Relaxed structures: ZrTiN2

One point defect at a time was put into ZrTiN2: N vacancy (next to 6 Zr); Ti vacancy; Zr vacancy. The perfect cell has 32 atoms. Its lattice was held, and the atoms relaxed.

A neutral N vacancy (next to 6 Zr) in ZrTiN2 (R-3m), 32-atom cell, relaxed in PBEsol (Quantum ESPRESSO):
{"group": "R-3m", "cell": {"a": 6.207, "c": 30.353}, "sites": [["N", "3b", 0, 0, 0.5], ["N", "6c", 0, 0, 0.2441], ["N", "9d", 0, 0.5, 0.5], ["N", "9e", 0, 0.5, 0], ["N", "18h", 0.0003, 0.5001, 0.244], ["Ti", "6c", 0, 0, 0.1282], ["Ti", "18h", 0.0026, 0.5013, 0.1272], ["Zr", "6c", 0, 0, 0.3776], ["Zr", "18h", 0.0057, 0.5028, 0.3788]]}

A neutral Ti vacancy in ZrTiN2 (R-3m), 32-atom cell, relaxed in PBEsol (Quantum ESPRESSO):
{"group": "R3m", "cell": {"a": 6.207, "c": 30.353}, "sites": [["N", "3a", 0, 0, 0.2439], ["N", "3a", 0, 0, 0.5002], ["N", "3a", 0, 0, 0.7564], ["N", "3a", 0, 0, 0.9992], ["N", "9b", 0.0051, 0.5026, 0.9993], ["N", "9b", 0.0156, 0.5078, 0.2461], ["N", "9b", 0.1675, 0.3351, 0.0893], ["N", "9b", 0.1734, 0.3469, 0.8323], ["Ti", "3a", 0, 0, 0.125], ["Ti", "9b", 0.0003, 0.5002, 0.8719], ["Ti", "9b", 0.172, 0.3441, 0.4636], ["Zr", "3a", 0, 0, 0.3782], ["Zr", "3a", 0, 0, 0.6245], ["Zr", "9b", 0.0004, 0.5002, 0.3777], ["Zr", "9b", 0.0044, 0.5022, 0.6199]]}
